Cubic Li4Mg8Ga3Ag from first principles

This crystal was built from LiMg2Tl (Fm-3m) by replacing Tl by Hg, then replacing Hg by Ag, then replacing 75% of the Ag by Ga in an ordered pattern.

The geometry is from PBE (GPAW, 550 eV cutoff) under symmetry constraints. Values from the machine-learned potential PET-MAD-S 1.6 and revTPSS (VASP) follow a separate relaxation.

Computing times, on virtual CPUs of a shared server
Method | k-points | One run
PBE (GPAW) | 5×5×5 | 2.2 min on 2 CPUs
revTPSS (VASP) | 5×5×5 | not given
PET-MAD-S 1.6 | n/a | under 1 s on 1 CPU
One run is the wall time to compute the 16-atom cell from scratch, at fixed geometry with those k-points, plus any analysis of its bands, orbitals and charges, which differs between methods.

The density of states is a broadened average over interpolated bands, and can be 20% or more from the value at the Fermi level itself.

The crystal is cubic (Pm-3m). Its primitive cell in POSCAR format:
Li4Mg8Ga3Ag
1.0
3.8552 -2.7261 -4.7217
3.8552 5.4521 0
3.8552 -2.7261 4.7217
Li Mg Ag Ga
4 8 1 3
Direct
0.5 0.5 0.5
0.5 0 0
0 0.5 0
0 0 0.5
0.2461 0.2461 0.2461
0.2461 0.7539 0.7539
0.7539 0.2461 0.7539
0.7539 0.7539 0.2461
0.7539 0.7539 0.7539
0.7539 0.2461 0.2461
0.2461 0.7539 0.2461
0.2461 0.2461 0.7539
0 0 0
0 0.5 0.5
0.5 0 0.5
0.5 0.5 0

Property | Method and value
Formation energy (eV/atom) | PBE gives −0.200, PET-MAD-S 1.6 gives −0.210
Volume per atom (Å³) | PBE gives 18.61, PET-MAD-S 1.6 gives 17.99, revTPSS gives 17.97
Bulk modulus (GPa) | PET-MAD-S 1.6 gives 42
Density of states within 0.4 eV of E_F (states/eV per atom) | PBE gives 0.24, revTPSS gives 0.22

It has no band gap in PBE.

At 0 K, PET-MAD-S 1.6 finds no imaginary vibration at the zone centre. Its PBE energy of mixing from LiMg2Ag and LiMg2Ga in the Fm-3m structure is −17 meV/atom.